Relaxed structures: Ca4O3F2

In Ca4O3F2, every Ca atom was replaced by Mg, Sr or Ba. Each began in the structure of Ca4O3F2, and the atoms and the lattice relaxed within its symmetry.

Ca4O3F2 (C2/m), relaxed in PBEsol (our DFT code):
{"group": "C2/m", "cell": {"a": 11.322, "b": 3.353, "c": 8.552, "beta": 123.49}, "sites": [["Ca", "4i", 0.0926, 0.5, 0.8922], ["Ca", "4i", 0.229, 0, 0.2937], ["F", "4i", 0.1324, 0.5, 0.3804], ["O", "2a", 0, 0, 0], ["O", "4i", 0.1999, 0, 0.8143]]}

Ca4O3F2 (C2/m), relaxed in r2SCAN+D4 (our DFT code):
{"group": "C2/m", "cell": {"a": 11.356, "b": 3.365, "c": 8.585, "beta": 123.69}, "sites": [["Ca", "4i", 0.0921, 0.5, 0.8919], ["Ca", "4i", 0.2304, 0, 0.2948], ["F", "4i", 0.133, 0.5, 0.3802], ["O", "2a", 0, 0, 0], ["O", "4i", 0.1983, 0, 0.813]]}

Ca4O3F2 (C2/m), relaxed in PBEsol+D3 (SIESTA):
{"group": "C2/m", "cell": {"a": 11.25, "b": 3.336, "c": 8.552, "beta": 123.9}, "sites": [["Ca", "4i", 0.0918, 0.5, 0.8927], ["Ca", "4i", 0.2319, 0, 0.2957], ["F", "4i", 0.1333, 0.5, 0.38], ["O", "2a", 0, 0, 0], ["O", "4i", 0.1974, 0, 0.8128]]}

Mg4O3F2 (C2/m), relaxed in PBEsol (our DFT code):
{"group": "C2/m", "cell": {"a": 10.001, "b": 2.964, "c": 7.497, "beta": 122.48}, "sites": [["F", "4i", 0.1271, 0.5, 0.3829], ["Mg", "4i", 0.0959, 0.5, 0.8945], ["Mg", "4i", 0.2261, 0, 0.2922], ["O", "2a", 0, 0, 0], ["O", "4i", 0.1944, 0, 0.8059]]}

Mg4O3F2 (C2/m), relaxed in PBEsol+D3 (SIESTA):
{"group": "C2/m", "cell": {"a": 9.985, "b": 2.968, "c": 7.524, "beta": 122.94}, "sites": [["F", "4i", 0.1276, 0.5, 0.3817], ["Mg", "4i", 0.0955, 0.5, 0.8955], ["Mg", "4i", 0.2285, 0, 0.2937], ["O", "2a", 0, 0, 0], ["O", "4i", 0.1925, 0, 0.805]]}

Sr4O3F2 (C2/m), relaxed in r2SCAN (our DFT code):
{"group": "C2/m", "cell": {"a": 12.256, "b": 3.626, "c": 9.267, "beta": 124.15}, "sites": [["F", "4i", 0.1367, 0.5, 0.38], ["O", "2a", 0, 0, 0], ["O", "4i", 0.2006, 0, 0.8166], ["Sr", "4i", 0.0907, 0.5, 0.8901], ["Sr", "4i", 0.2322, 0, 0.2953]]}

Sr4O3F2 (C2/m), relaxed in PBEsol (our DFT code):
{"group": "C2/m", "cell": {"a": 12.172, "b": 3.6, "c": 9.191, "beta": 123.93}, "sites": [["F", "4i", 0.1357, 0.5, 0.3805], ["O", "2a", 0, 0, 0], ["O", "4i", 0.2022, 0, 0.8178], ["Sr", "4i", 0.0911, 0.5, 0.89], ["Sr", "4i", 0.2307, 0, 0.2943]]}

Sr4O3F2 (C2/m), relaxed in PBEsol+D3 (SIESTA):
{"group": "C2/m", "cell": {"a": 12.081, "b": 3.575, "c": 9.163, "beta": 124.33}, "sites": [["F", "4i", 0.1363, 0.5, 0.3809], ["O", "2a", 0, 0, 0], ["O", "4i", 0.1992, 0, 0.8155], ["Sr", "4i", 0.0902, 0.5, 0.8898], ["Sr", "4i", 0.2327, 0, 0.2959]]}

Ba4O3F2 (C2/m), relaxed in PBEsol (our DFT code):
{"group": "C2/m", "cell": {"a": 13.018, "b": 3.846, "c": 9.826, "beta": 123.54}, "sites": [["Ba", "4i", 0.0896, 0.5, 0.8877], ["Ba", "4i", 0.2308, 0, 0.2934], ["F", "4i", 0.1363, 0.5, 0.3828], ["O", "2a", 0, 0, 0], ["O", "4i", 0.2116, 0, 0.8273]]}

Ba4O3F2 (C2/m), relaxed in r2SCAN+D4 (our DFT code):
{"group": "C2/m", "cell": {"a": 13.115, "b": 3.874, "c": 9.934, "beta": 123.89}, "sites": [["Ba", "4i", 0.089, 0.5, 0.8881], ["Ba", "4i", 0.2333, 0, 0.2948], ["F", "4i", 0.1374, 0.5, 0.3824], ["O", "2a", 0, 0, 0], ["O", "4i", 0.2089, 0, 0.825]]}

Ba4O3F2 (C2/m), relaxed in PBEsol+D3 (SIESTA):
{"group": "C2/m", "cell": {"a": 12.957, "b": 3.824, "c": 9.758, "beta": 123.8}, "sites": [["Ba", "4i", 0.0892, 0.5, 0.8854], ["Ba", "4i", 0.2308, 0, 0.2942], ["F", "4i", 0.1361, 0.5, 0.3839], ["O", "2a", 0, 0, 0], ["O", "4i", 0.208, 0, 0.8241]]}
